Computed properties of MoCr4Ga (F-43m)

This crystal was modelled from WCr4Al (F-43m) by replacing W by Mo, then replacing Al by Ga.

How was it computed?
Structure relaxed by r2SCAN in a DFT program. Relaxed separately: the hybrid HSE06, PBEsol and the machine-learned potential PET-OMat-S.

Computing times, on virtual CPUs of a shared Intel Xeon server
Method | k-points | One run
r2SCAN | 9×9×9 | 46 s on 1 CPU
PBEsol | 9×9×9 | 29 s on 1 CPU
r2SCAN+rVV10 | 9×9×9 | 70 s on 2 CPUs
HSE06 | 7×7×7 | 71 s on 4 CPUs
PET-OMat-S | n/a | under 1 s on 1 CPU
PBEsol+DMFT (w2dynamics) | 16×16×16 | not given
One run is the wall time to compute the 6-atom cell from scratch, at fixed geometry with those k-points, plus any analysis of its bands, orbitals and charges, which differs between methods. DMFT's k-points and times are for primitive cells, which can have fewer atoms, and one run covers its bands and all the iterations of its loop.

The properties listed below are for a state with no moment on Cr. HSE06 tends to make a metal's bands too wide and its moments too large, so a GGA is often nearer to measurement. The density of states is a broadened average over interpolated bands, and can be 20% or more from the value at the Fermi level itself.

What does the calculation predict?
Property | Method and value
Formation energy (eV/atom) | r2SCAN gives 0.216, HSE06 gives 0.743, PBEsol gives 0.022, PET-OMat-S gives 0.047
Volume per atom (Å³) | r2SCAN gives 12.62, HSE06 gives 12.41, PBEsol gives 12.43, PET-OMat-S gives 12.88
Bulk modulus (GPa) | r2SCAN gives 240, HSE06 gives 255, PBEsol gives 243, PET-OMat-S gives 223
Density of states at E_F (states/eV per atom) | r2SCAN gives 0.56, HSE06 gives 0.40, PBEsol gives 0.66
Shear modulus (GPa) | r2SCAN gives 103, HSE06 gives 107, PBEsol gives 102, PET-OMat-S gives 81
Debye temperature from elasticity (K) | r2SCAN gives 507, HSE06 gives 517, PBEsol gives 503, PET-OMat-S gives 452

It has no band gap in r2SCAN, and the states at the Fermi level are mainly Cr d. It has none in HSE06 either. Dynamical mean-field theory (PBEsol+DMFT in w2dynamics; U = 4.5 eV and J = 0.7 eV on Cr d; U = 3.2 eV and J = 0.53 eV on Mo d) describes the paramagnet at 600 K. Such results depend on U and J. The paramagnet is a Fermi liquid. It has a mass enhancement of 1.2 and no large unscreened d moment.

What is known of its stability?
At 0 K, PBEsol finds no imaginary vibration at the zone centre. In r2SCAN it is unstable against its elements.

Where are the atoms?
The crystal is cubic, F-43m (No. 216), with a = 6.716 Å. Its sites are Ga 4c (1/4, 1/4, 1/4); Cr 16e (0.125, 0.125, 0.625); Mo 4a (0, 0, 0).